Crystal record: Ag3Li3O2F2 (P4mm)

This crystal was derived from Na3Li3O2Cl2 (P4mm; itself made from Li3OBr by substitution) by replacing Cl by F, then replacing Na by Ag.

How was it computed?
PBE: plane-wave DFT (VASP), gave the structure
SevenNet-l3i5: machine-learned potential, relaxed for itself
rSCAN: meta-GGA DFT (VASP), at the PBE geometry

Computing times, on virtual CPUs of a shared server
Method | k-points | One run
PBE (VASP) | 7×7×4 | 3.4 min on 1 CPU
rSCAN (VASP) | 7×7×4 | 8.5 min on 2 CPUs
SevenNet-l3i5 | n/a | under 1 s on 1 CPU
One run is the wall time to compute the 10-atom cell from scratch, at fixed geometry with those k-points, plus any analysis of its bands, orbitals and charges, which differs between methods.

A machine-learned potential finds that this structure, once disturbed, distorts and gains at least 138 meV per atom.

What does the calculation predict?
Method | Band gap (eV) | Formation energy (eV/atom) | Volume per atom (Å³)
PBE | 0.38 | −1.220 | 14.21
SevenNet-l3i5 | n/a | −1.206 | 14.33
rSCAN | 0.60 | n/a | n/a

In PBE the gap is indirect; the valence edge is mainly Ag d and O p; the conduction edge is mainly O p and Ag d.

What is known of its stability?
At 0 K, SevenNet-l3i5 finds it unstable, with imaginary vibration at the zone centre (down to 80i cm⁻¹).

Where are the atoms?
{"space_group": "P4mm (No. 99)", "abc_angstrom": [4.013, 4.013, 8.819], "angles": [90, 90, 90], "sites": [["Li", "1a", 0, 0, 0.2684], ["Li", "2c", 0, 0.5, 0.4666], ["O", "1a", 0, 0, 0.0599], ["O", "1a", 0, 0, 0.4748], ["Ag", "2c", 0, 0.5, 0.9637], ["Ag", "1a", 0, 0, 0.7193], ["F", "1b", 0.5, 0.5, 0.3703], ["F", "1b", 0.5, 0.5, 0.7465]]}